Relaxed structures: VNbSe4

Biaxial strain was applied to VNbSe4 in the (0001) plane. Positive strain is tensile. The atoms and the rest of the lattice relaxed, so that the only stress is the imposed one.

VNbSe4 (P-6m2), -1.6% biaxial strain in the (0001) plane, spin-polarized, relaxed in PBE+D3(BJ) (GPAW):
{"group": "P-6m2", "cell": {"a": 3.31, "c": 12.463}, "sites": [["Nb", "1d", "1/3", "2/3", 0.5], ["Se", "2g", 0, 0, 0.362], ["Se", "2h", "1/3", "2/3", 0.1275], ["V", "1a", 0, 0, 0]]}

VNbSe4 (P-6m2), -0.8% biaxial strain in the (0001) plane, spin-polarized, relaxed in PBE+D3(BJ) (GPAW):
{"group": "P-6m2", "cell": {"a": 3.337, "c": 12.421}, "sites": [["Nb", "1d", "1/3", "2/3", 0.5], ["Se", "2g", 0, 0, 0.3623], ["Se", "2h", "1/3", "2/3", 0.1273], ["V", "1a", 0, 0, 0]]}

VNbSe4 (P-6m2), +0.8% biaxial strain in the (0001) plane, spin-polarized, relaxed in PBE+D3(BJ) (GPAW):
{"group": "P-6m2", "cell": {"a": 3.39, "c": 12.34}, "sites": [["Nb", "1d", "1/3", "2/3", 0.5], ["Se", "2g", 0, 0, 0.3631], ["Se", "2h", "1/3", "2/3", 0.127], ["V", "1a", 0, 0, 0]]}

VNbSe4 (P-6m2), +1.6% biaxial strain in the (0001) plane, spin-polarized, relaxed in PBE+D3(BJ) (GPAW):
{"group": "P-6m2", "cell": {"a": 3.417, "c": 12.299}, "sites": [["Nb", "1d", "1/3", "2/3", 0.5], ["Se", "2g", 0, 0, 0.3634], ["Se", "2h", "1/3", "2/3", 0.1269], ["V", "1a", 0, 0, 0]]}

VNbSe4 (P-6m2), +1.6% biaxial strain in the (0001) plane, other dimensions held, spin-polarized, relaxed in PBE+D3(BJ) (GPAW):
{"group": "P-6m2", "cell": {"a": 3.417, "c": 12.38}, "sites": [["Nb", "1d", "1/3", "2/3", 0.5], ["Se", "2g", 0, 0, 0.3642], ["Se", "2h", "1/3", "2/3", 0.1262], ["V", "1a", 0, 0, 0]]}
